Relaxed structures: RuCoPd2Si8

One point defect at a time was put into RuCoPd2Si8: Si vacancy (next to 2 Co, 1 Pd, 1 Ru and 6 Si); Si-on-Pd antisite (site 1 of 2); Co-on-Pd antisite (site 1 of 2). The perfect cell has 24 atoms. Its lattice was held, and the atoms relaxed.

RuCoPd2Si8 (P2/m), relaxed in LDA:
{"group": "P2/m", "cell": {"a": 6.866, "b": 3.866, "c": 6.919, "beta": 110.34}, "sites": [["Co", "1f", 0, 0.5, 0.5], ["Pd", "1a", 0, 0, 0], ["Pd", "1e", 0.5, 0.5, 0], ["Ru", "1g", 0.5, 0, 0.5], ["Si", "2m", 0.1207, 0, 0.3896], ["Si", "2m", 0.3773, 0, 0.1348], ["Si", "2n", 0.1189, 0.5, 0.85], ["Si", "2n", 0.3581, 0.5, 0.6138]]}

A neutral Si vacancy (next to 2 Co, 1 Pd, 1 Ru and 6 Si) in RuCoPd2Si8 (P2/m), 24-atom cell, relaxed in LDA:
23
Lattice="7.7314 0 0 0 -4.527 6.4417 -3.8657 -2.3916 -6.4364" pbc="T T T"
Pd 3.866 -2.473 -6.301
Si 0 -2.323 -4.062
Si 3.866 -2.389 -3.898
Ru 0 -4.558 -3.343
Ru 3.866 -4.642 -3.09
Si -1.898 -3.489 -2.329
Si 1.898 -3.489 -2.329
Si 0 -4.482 -0.801
Si 3.866 -4.602 -0.747
Si 1.873 -1.399 -0.718
Si 5.858 -1.399 -0.718
Co -1.993 -3.57 -0.055
Co 1.993 -3.57 -0.055
Pd 3.866 -0.037 -0.078
Si 3.866 -2.437 0.698
Si -1.907 -5.638 0.804
Si 1.907 -5.638 0.804
Si 1.882 -3.34 2.228
Si 5.85 -3.34 2.228
Pd 1.922 -5.652 3.267
Pd 5.81 -5.652 3.267
Si 3.866 -4.391 3.952
Si 0 -4.497 4.128

A neutral Si-on-Pd antisite (site 1 of 2) in RuCoPd2Si8 (P2/m), 24-atom cell, relaxed in LDA:
{"group": "C2/m", "cell": {"a": 13.733, "b": 7.731, "c": 7.873, "beta": 124.52}, "sites": [["Co", "4f", 0.25, 0.25, 0.5], ["Pd", "2b", 0, 0.5, 0], ["Pd", "4e", 0.25, 0.25, 0], ["Ru", "2c", 0, 0, 0.5], ["Ru", "2d", 0, 0.5, 0.5], ["Si", "2a", 0, 0, 0], ["Si", "4i", 0.1204, 0.5, 0.8625], ["Si", "4i", 0.122, 0, 0.8635], ["Si", "4i", 0.133, 0.5, 0.39], ["Si", "4i", 0.1375, 0, 0.3983], ["Si", "8j", 0.1269, 0.2515, 0.6135], ["Si", "8j", 0.1364, 0.2528, 0.1533]]}

A neutral Co-on-Pd antisite (site 1 of 2) in RuCoPd2Si8 (P2/m), 24-atom cell, relaxed in LDA:
{"group": "C2/m", "cell": {"a": 13.733, "b": 7.731, "c": 7.873, "beta": 124.52}, "sites": [["Co", "2a", 0, 0, 0], ["Co", "4f", 0.25, 0.25, 0.5], ["Pd", "2b", 0, 0.5, 0], ["Pd", "4e", 0.25, 0.25, 0], ["Ru", "2c", 0, 0, 0.5], ["Ru", "2d", 0, 0.5, 0.5], ["Si", "4i", 0.1131, 0, 0.8716], ["Si", "4i", 0.1215, 0.5, 0.8659], ["Si", "4i", 0.1281, 0, 0.3738], ["Si", "4i", 0.1356, 0.5, 0.3889], ["Si", "8j", 0.1269, 0.2382, 0.1411], ["Si", "8j", 0.129, 0.2494, 0.6143]]}
